Relaxed structures: Sc6Sb5Se

One point defect at a time was put into Sc6Sb5Se: Sc vacancy (site 1 of 2); Sb vacancy (site 1 of 3); O interstitial. The perfect cell has 36 atoms. Its lattice was held, and the atoms relaxed.

A neutral Sc vacancy (site 1 of 2) in Sc6Sb5Se (C2/m), 36-atom cell, relaxed in r2SCAN:
35
Lattice="-1.1855 -6.1669 -6.7168 -1.1855 6.1669 -6.7168 9.5066 0 -6.716" pbc="T T T"
Sc 4.745 0 -18.427
Sb 5.953 -2.02 -16.758
Sb 5.953 2.02 -16.758
Sc 3.581 -1.995 -15.126
Sc 0.045 0 -15.103
Sc 3.581 1.995 -15.126
Sb 4.756 -4.093 -13.425
Sb 8.308 -2.066 -13.445
Sb 4.789 0 -13.437
Sb 8.308 2.066 -13.445
Sb 4.756 4.093 -13.425
Sc 2.344 0 -11.765
Sc 2.402 -4.136 -11.724
Sc -1.193 -2.013 -11.709
Sc 5.989 -2.015 -11.726
Sc -1.193 2.013 -11.709
Sc 5.989 2.015 -11.726
Sc 2.402 4.136 -11.724
Se 0.103 0 -10.156
Sb 3.568 -2.059 -10.063
Se 7.132 0 -10.062
Sb 3.568 2.059 -10.063
Sc 8.294 -2.071 -8.422
Sc 1.116 -1.988 -8.44
Sc 4.796 0 -8.404
Sc 1.116 1.988 -8.44
Sc 8.294 2.071 -8.422
Sb 2.366 -4.065 -6.73
Sb 2.377 0 -6.715
Sb 9.494 0 -6.731
Sb 2.366 4.065 -6.73
Sc -0.082 0 -5.074
Sb 1.186 -2.04 -3.362
Se 4.743 0 -3.356
Sb 1.186 2.04 -3.362

A neutral Sc vacancy (site 1 of 2) in Sc6Sb5Se (C2/m), 36-atom cell, relaxed in PBEsol:
35
Lattice="-1.1714 -6.0822 -6.6277 -1.1714 6.0822 -6.6277 9.385 0 -6.6254" pbc="T T T"
Sc 4.661 0 -18.19
Sb 5.899 -1.945 -16.497
Sb 5.899 1.945 -16.497
Sc 3.514 -1.955 -14.933
Sc 0.059 0 -14.905
Sc 3.514 1.955 -14.933
Sb 8.168 -2.013 -13.297
Sb 4.776 0 -13.269
Sb 8.168 2.013 -13.297
Sb 4.697 -4.016 -13.243
Sb 4.697 4.016 -13.243
Sc 2.38 -4.096 -11.555
Sc -1.174 -1.985 -11.555
Sc 2.306 0 -11.619
Sc -1.174 1.985 -11.555
Sc 2.38 4.096 -11.555
Sc 5.923 -1.995 -11.536
Sc 5.923 1.995 -11.536
Se 0.076 0 -10.03
Sb 3.522 -2.023 -9.928
Se 7.041 0 -9.925
Sb 3.522 2.023 -9.928
Sc 1.096 -1.95 -8.341
Sc 8.179 -2.015 -8.323
Sc 4.751 0 -8.284
Sc 1.096 1.95 -8.341
Sc 8.179 2.015 -8.323
Sb 2.332 -3.992 -6.639
Sb 2.344 0 -6.629
Sb 9.375 0 -6.639
Sb 2.332 3.992 -6.639
Sc -0.09 0 -5.003
Sb 1.169 -2.008 -3.323
Se 4.685 0 -3.308
Sb 1.169 2.008 -3.323

A neutral Sb vacancy (site 1 of 3) in Sc6Sb5Se (C2/m), 36-atom cell, relaxed in r2SCAN:
{"group": "C2/m", "cell": {"a": 13.641, "b": 12.334, "c": 11.64, "beta": 115.23}, "sites": [["Sb", "4g", 0, 0.3277, 0], ["Sb", "4h", 0, 0.334, 0.5], ["Sb", "4i", 0.1659, 0.5, 0.3327], ["Sb", "8j", 0.1652, 0.1677, 0.3313], ["Sb", "8j", 0.1668, 0.1654, 0.8349], ["Sc", "4i", 0.0011, 0, 0.2641], ["Sc", "4i", 0.1638, 0.5, 0.0788], ["Sc", "4i", 0.1691, 0.5, 0.5875], ["Sc", "8j", 0.0026, 0.3354, 0.7514], ["Sc", "8j", 0.1645, 0.1644, 0.5818], ["Sc", "8j", 0.1725, 0.1643, 0.0868], ["Se", "2c", 0, 0, 0.5], ["Se", "4i", 0.1683, 0.5, 0.8343]]}

A neutral Sb vacancy (site 1 of 3) in Sc6Sb5Se (C2/m), 36-atom cell, relaxed in PBEsol:
{"group": "C2/m", "cell": {"a": 13.461, "b": 12.164, "c": 11.488, "beta": 115.2}, "sites": [["Sb", "4g", 0, 0.3267, 0], ["Sb", "4h", 0, 0.3346, 0.5], ["Sb", "4i", 0.1659, 0.5, 0.3327], ["Sb", "8j", 0.1652, 0.1693, 0.3315], ["Sb", "8j", 0.1679, 0.1661, 0.835], ["Sc", "4i", 0.001, 0, 0.2632], ["Sc", "4i", 0.1631, 0.5, 0.0771], ["Sc", "4i", 0.1704, 0.5, 0.5895], ["Sc", "8j", 0.0041, 0.3365, 0.7521], ["Sc", "8j", 0.1632, 0.1632, 0.5811], ["Sc", "8j", 0.1718, 0.1617, 0.0864], ["Se", "2c", 0, 0, 0.5], ["Se", "4i", 0.1676, 0.5, 0.8339]]}

A neutral O interstitial in Sc6Sb5Se (C2/m), 36-atom cell, relaxed in r2SCAN:
37
Lattice="-1.1855 -6.1669 -6.7168 -1.1855 6.1669 -6.7168 9.5066 0 -6.716" pbc="T T T"
Sc 0.147 0 -15.197
Sc 7.168 0 -15.215
Sb 4.744 0 -13.531
Sb 4.561 -3.851 -13.389
Sb -2.064 0 -13.407
Sb 4.561 3.851 -13.389
Sc 5.993 -2.006 -11.809
Sc 2.344 0 -11.789
Sc 5.993 2.006 -11.809
Sc -1.129 -2.084 -11.735
Sc -1.129 2.084 -11.735
Se 7.196 0 -10.473
Sb 7.13 -4.115 -10.167
Sb 7.13 4.115 -10.167
Sb 3.606 -1.993 -10.091
Se 0.033 0 -10.111
Sb 3.606 1.993 -10.091
Sc 4.718 -4.196 -8.566
Sc 4.718 4.196 -8.566
Sc 1.185 -2.024 -8.48
Sc 1.185 2.024 -8.48
Sc 8.103 -1.754 -8.36
Sc 8.103 1.754 -8.36
Sc 5.089 0 -8.336
O 7.118 0 -7.708
Sb -1.201 -2.138 -6.85
Sb -1.201 2.138 -6.85
Sb 2.398 -4.082 -6.766
Sb 2.461 0 -6.8
Sb 2.398 4.082 -6.766
Sc 7.154 0 -5.523
Sc 0.008 0 -5.216
Sc 3.49 -2.044 -4.975
Sc 3.49 2.044 -4.975
Se 4.746 0 -3.474
Sb 1.102 -2.005 -3.333
Sb 1.102 2.005 -3.333

A neutral O interstitial in Sc6Sb5Se (C2/m), 36-atom cell, relaxed in PBEsol:
37
Lattice="-1.1714 -6.0822 -6.6277 -1.1714 6.0822 -6.6277 9.385 0 -6.6254" pbc="T T T"
Sc 0.18 0 -15.006
Sc 7.101 0 -15.007
Sb -2.038 0 -13.25
Sb 4.688 0 -13.348
Sb 4.479 -3.775 -13.204
Sb 4.479 3.775 -13.204
Sc -1.094 -2.039 -11.575
Sc 5.935 -1.969 -11.641
Sc 2.291 0 -11.64
Sc -1.094 2.039 -11.575
Sc 5.935 1.969 -11.641
Se 7.116 0 -10.301
Sb 7.053 -4.065 -10.03
Sb 3.564 -1.957 -9.967
Se 0.032 0 -9.989
Sb 3.564 1.957 -9.967
Sb 7.053 4.065 -10.03
Sc 4.656 -4.153 -8.478
Sc 4.656 4.153 -8.478
Sc 1.164 -1.985 -8.389
Sc 1.164 1.985 -8.389
Sc 7.978 -1.739 -8.242
Sc 5.01 0 -8.232
Sc 7.978 1.739 -8.242
O 7 0 -7.555
Sb -1.183 -2.129 -6.763
Sb -1.183 2.129 -6.763
Sb 2.376 -4.01 -6.687
Sb 2.435 0 -6.722
Sb 2.376 4.01 -6.687
Sc 7.033 0 -5.408
Sc 0.006 0 -5.159
Sc 3.429 -2.003 -4.886
Sc 3.429 2.003 -4.886
Se 4.712 0 -3.459
Sb 1.066 -1.969 -3.273
Sb 1.066 1.969 -3.273
